Computed properties of HfTi2C3 (P-3m1)

HfTi2C3 was built from ZrTi2C3 (P-3m1; itself made from TiC by substitution) by replacing Zr by Hf.

Method
The geometry is from PBEsol (420 eV cutoff) under symmetry constraints. Values from the machine-learned potential SevenNet-0 follow a separate relaxation.

Computing times, on virtual CPUs of a shared Intel Xeon (Granite Rapids) server
Method | k-points | One run
PBEsol | 13×13×5 | 21 s on 1 CPU
r2SCAN | 13×13×5 | 24 s on 1 CPU
SevenNet-0 | n/a | under 1 s on 1 CPU
One run is the wall time to compute the 6-atom cell from scratch, at fixed geometry with those k-points, plus any analysis of its bands, orbitals and charges, which differs between methods.

The formation energy's elemental references include diamond-cubic C. The plasma energy is the unscreened one, from the bands' slopes on the Fermi surface, which was sampled on a fine grid of its own, and not on the k-mesh. It is not the plasmon's energy, which is shifted by transitions between bands. Among metals that have been measured, Drude fits to optical data mostly come within 10% of such values for simple and noble metals. They are up to about 40% lower for transition metals and their compounds, and lower still for strongly correlated ones. The mean over directions is a root mean square. Spin-orbit coupling can matter with Hf: in tests on metals with 5d elements, it lowered the plasma energy by 5% typically and 17% at most. The resistivity is only the part that phonons cause in a perfect, ordered crystal, by the Boltzmann equation with harmonic phonons and no thermal expansion. In tests, half of 39 compounds measured 1.2 to 2 times PBEsol's, in part from their defects. A third measured more, carbides often several times as much, and a few somewhat less. Spin-orbit coupling is left out, and can matter with Hf: in tests with Ta, W, Re, Ir and Pt, leaving it out put the resistivity 4 to 36% low. The mean over directions is the inverse of the mean conductivity, and is near a polycrystal's value.

Properties
Method | Formation energy (eV/atom) | Volume per atom (Å³) | Resistivity from phonons at 300 K (mean over directions), in μΩ cm | Drude plasma energy (mean over directions), in eV
PBEsol | −0.912 | 10.69 | 14.0 | 3.59
SevenNet-0 | −0.909 | 11.06 | n/a | n/a

It has no band gap in PBEsol, and the states at the Fermi level are mainly C p and Ti d.

Stability
At 0 K, PBEsol finds no imaginary vibration in a supercell of 108 atoms.

Structure
The crystal is trigonal (P-3m1). Its primitive cell in POSCAR format:
HfTi2C3
1.0
3.1202 0 0
-1.5601 2.7021 0
0 0 7.6054
C Ti Hf
3 2 1
Direct
0 0 0.5
0.6667 0.3333 0.8212
0.3333 0.6667 0.1788
0.6667 0.3333 0.3396
0.3333 0.6667 0.6604
0 0 0